Relaxed structures: Ag2H2OS

In Ag2H2OS, every S atom was replaced by Se or Te. Each began in the structure of Ag2H2OS, and the atoms and the lattice relaxed within its symmetry.

Ag2H2OSe (Pm), held on the lattice of Ag2H2OS, relaxed in PBEsol (VASP) (doubtful):
{"group": "Pm", "cell": {"a": 4.173, "b": 4.164, "c": 4.813, "beta": 97.38}, "sites": [["Ag", "1a", 0.9529, 0, 0.0585], ["Ag", "1b", 0.5519, 0.5, 0.7994], ["H", "1a", 0.1928, 0, 0.5811], ["H", "1b", 0.1722, 0.5, 0.4531], ["O", "1a", 0.3169, 0, 0.7696], ["Se", "1b", 0.8134, 0.5, 0.3384]]}
